CrAu4Mg3 (I4/mmm)

CrAu4Mg3 was built from MnAu4Zn3 (I4/mmm) by replacing Zn by Mg, then replacing Mn by Cr.

Structure relaxed by PBEsol in the program VASP. Relaxed separately: the machine-learned potential SevenNet-l3i5, r2SCAN (VASP) and BEEF-vdW (VASP).

Computing times, on virtual CPUs of a shared Intel Xeon server
Method | k-points | One run
PBEsol (VASP) | 8×8×8 | not given
BEEF-vdW (VASP) | 8×8×8 | not given
r2SCAN (VASP) | 8×8×8 | not given
SevenNet-l3i5 | n/a | under 1 s on 1 CPU
PBEsol+DMFT (w2dynamics) | 8×8×8 | 4.7 min on 8 CPUs
One run is the wall time to compute the 8-atom cell from scratch, at fixed geometry with those k-points, plus any analysis of its bands, orbitals and charges, which differs between methods. DMFT's k-points and times are for primitive cells, which can have fewer atoms, and one run covers its bands and all the iterations of its loop.

BEEF-vdW is a GGA with nonlocal correlation for dispersion forces, fitted with surface chemistry in mind. The density of states is a broadened average over interpolated bands, and can be 20% or more from the value at the Fermi level itself. Bulk CrAu4Mg3 was computed with parallel spins. At its relaxed geometry under PBEsol, the lower of two antiparallel starts ends about 55 meV per magnetic atom lower, so the moment, gap and stability given are not the ground state's.

The crystal is tetragonal (I4/mmm). Its primitive cell in fractional coordinates:
a, b, c = 4.518, 4.518, 7.342 Å; α, β, γ = 107.92°, 72.08°, 90°
Cr 0 0 0
Mg 0.5 0.5 0
Mg 0.2478 0.7522 0.5045
Mg 0.7522 0.2478 0.4955
Au 0.6231 0.8769 0.7538
Au 0.3769 0.1231 0.2462
Au 0.1231 0.3769 0.7538
Au 0.8769 0.6231 0.2462

At 0 K, SevenNet-l3i5 finds a vibration that is very soft or unstable.

Property | PBEsol | SevenNet-l3i5 | r2SCAN | BEEF-vdW
Formation energy (eV/atom) | −0.375 | −0.405 | −0.474 | −0.389
Spin moment per atom (μB) | 0.49 | n/a | 0.52 | 0.53
Volume per atom (Å³) | 16.87 | 17.97 | 17.24 | 18.25
Bulk modulus (GPa) | n/a | 83 | n/a | n/a
Density of states at E_F (states/eV per atom) | 0.41 | n/a | 0.36 | 0.40

It has no band gap in PBEsol. Dynamical mean-field theory (PBEsol+DMFT in w2dynamics; U = 4.5 eV and J = 0.7 eV on Cr d) describes the paramagnet at 600 K. Such results depend on U and J. The paramagnet is a metal whose carriers scatter off the localised d electrons of Cr, so no mass enhancement is given. It has unscreened d moments of up to 4.3 μB.